Hexagonal BaTiN2 from first principles

BaTiN2 was derived from SrTiN2 (P-6m2; itself made from YN by substitution) by replacing Sr by Ba.

PBE: plane-wave DFT (our DFT code), gave the structure
PBEsol: plane-wave DFT (VASP), relaxed for itself
LDA: all-electron DFT (FLEUR), at the PBE geometry

Computing times, on virtual CPUs of a shared Intel Xeon (Granite Rapids) server
Method | k-points | One run
PBE (our DFT code) | 12×12×9 | 95 s on 1 CPU
PBEsol (VASP) | 12×12×9 | not given
LDA (FLEUR) | 12×12×9 | not given
One run is the wall time to compute the 4-atom cell from scratch, at fixed geometry with those k-points, plus any analysis of its bands, orbitals and charges, which differs between methods.

A machine-learned potential finds that this structure, once disturbed, distorts and gains at least 1160 meV per atom. The density of states is a broadened average over interpolated bands, and can be 20% or more from the value at the Fermi level itself. The Fermi velocity is from interpolated bands, which at times puts it 10 to 20% too low. The spins were started parallel, and another order may lie lower.

Property | PBE | PBEsol | LDA
Formation energy (eV/atom) | 0.127 | 0.061 | n/a
Spin moment per atom (μB) | 0.17 | 0.15 | 0.11
Volume per atom (Å³) | 18.59 | 18.02 | n/a
Density of states at E_F (states/eV per atom) | 0.58 | 0.53 | 0.78
Mean Fermi velocity (10⁵ m/s) | 2.9 | 2.8 | 2.3

It has no band gap in PBE. With 15×15×11 k-points in place of 12×12×9, PBE gives a spin moment per atom of 0.14 μB. PBE in the program Quantum ESPRESSO has no result, as it relaxes the crystal to another structure. r2SCAN in our DFT code has no result, as it relaxes the crystal to another structure.

In PBE it is unstable against its elements.

Hexagonal, P-6m2 (No. 187), with a = 4.246 Å, c = 4.764 Å
N 1e (2/3, 1/3, 0), 1b (0, 0, 1/2)
Ti 1a (0, 0, 0)
Ba 1f (2/3, 1/3, 1/2)